Relaxed structures: MgSiN2

Shear strain was applied to MgSiN2 between [001] and [010]. The strain is the decrease of the right angle between them, in hundredths of a radian. Only the atoms relaxed in the strained cells.

MgSiN2 (Pna21), +1.2% shear strain between [001] and [010], relaxed in PBEsol (VASP):
{"group": "Pc", "cell": {"a": 4.994, "b": 5.277, "c": 8.126, "beta": 127.23}, "sites": [["Mg", "2a", 0.1351, 0.334, 0.1232], ["Mg", "2a", 0.3893, 0.1659, 0.8777], ["N", "2a", 0.2476, 0.2982, 0.5953], ["N", "2a", 0.5565, 0.2013, 0.4039], ["N", "2a", 0.7451, 0.359, 0.1551], ["N", "2a", 0.934, 0.1415, 0.8444], ["Si", "2a", 0.6254, 0.3203, 0.6256], ["Si", "2a", 0.875, 0.1796, 0.3747]]}

MgSiN2 (Pna21), +2.4% shear strain between [001] and [010], relaxed in PBEsol (VASP):
{"group": "Pc", "cell": {"a": 4.994, "b": 5.277, "c": 8.078, "beta": 126.8}, "sites": [["Mg", "2a", 0.1356, 0.334, 0.1237], ["Mg", "2a", 0.3897, 0.1659, 0.8782], ["N", "2a", 0.2471, 0.298, 0.595], ["N", "2a", 0.5562, 0.201, 0.4035], ["N", "2a", 0.745, 0.3593, 0.1548], ["N", "2a", 0.9335, 0.1418, 0.8441], ["Si", "2a", 0.6252, 0.3202, 0.6258], ["Si", "2a", 0.8755, 0.1796, 0.3748]]}

MgSiN2 (Pna21), +3.6% shear strain between [001] and [010], relaxed in PBEsol (VASP):
{"group": "Pc", "cell": {"a": 4.995, "b": 5.277, "c": 8.031, "beta": 126.37}, "sites": [["Mg", "2a", 0.1361, 0.3341, 0.1242], ["Mg", "2a", 0.39, 0.1658, 0.8787], ["N", "2a", 0.2466, 0.2979, 0.5946], ["N", "2a", 0.556, 0.2006, 0.4031], ["N", "2a", 0.745, 0.3596, 0.1545], ["N", "2a", 0.9331, 0.142, 0.8439], ["Si", "2a", 0.6251, 0.3202, 0.626], ["Si", "2a", 0.876, 0.1795, 0.375]]}
